Relaxed structures: ZrNi2

In ZrNi2, every Zr atom was replaced by Sc or Hf. Each began in the structure of ZrNi2, and the atoms and the lattice relaxed within its symmetry.

ZrNi2 (Fd-3m), relaxed in RPBE (Quantum ESPRESSO):
{"group": "Fd-3m", "origin": 2, "cell": {"a": 7.035}, "sites": [["Ni", "16c", 0, 0, 0], ["Zr", "8b", 0.125, 0.125, 0.625]]}

ZrNi2 (Fd-3m), relaxed in rSCAN (GPAW):
{"group": "Fd-3m", "origin": 2, "cell": {"a": 6.906}, "sites": [["Ni", "16c", 0, 0, 0], ["Zr", "8b", 0.125, 0.125, 0.625]]}

ScNi2 (Fd-3m), relaxed in RPBE (Quantum ESPRESSO):
{"group": "Fd-3m", "origin": 2, "cell": {"a": 6.993}, "sites": [["Ni", "16c", 0, 0, 0], ["Sc", "8b", 0.125, 0.125, 0.625]]}

ScNi2 (Fd-3m), relaxed in rSCAN (GPAW):
{"group": "Fd-3m", "origin": 2, "cell": {"a": 6.844}, "sites": [["Ni", "16c", 0, 0, 0], ["Sc", "8b", 0.125, 0.125, 0.625]]}

HfNi2 (Fd-3m), relaxed in RPBE (Quantum ESPRESSO):
{"group": "Fd-3m", "origin": 2, "cell": {"a": 6.995}, "sites": [["Hf", "8b", 0.125, 0.125, 0.625], ["Ni", "16c", 0, 0, 0]]}

HfNi2 (Fd-3m), relaxed in rSCAN (GPAW):
{"group": "Fd-3m", "origin": 2, "cell": {"a": 6.863}, "sites": [["Hf", "8b", 0.125, 0.125, 0.625], ["Ni", "16c", 0, 0, 0]]}
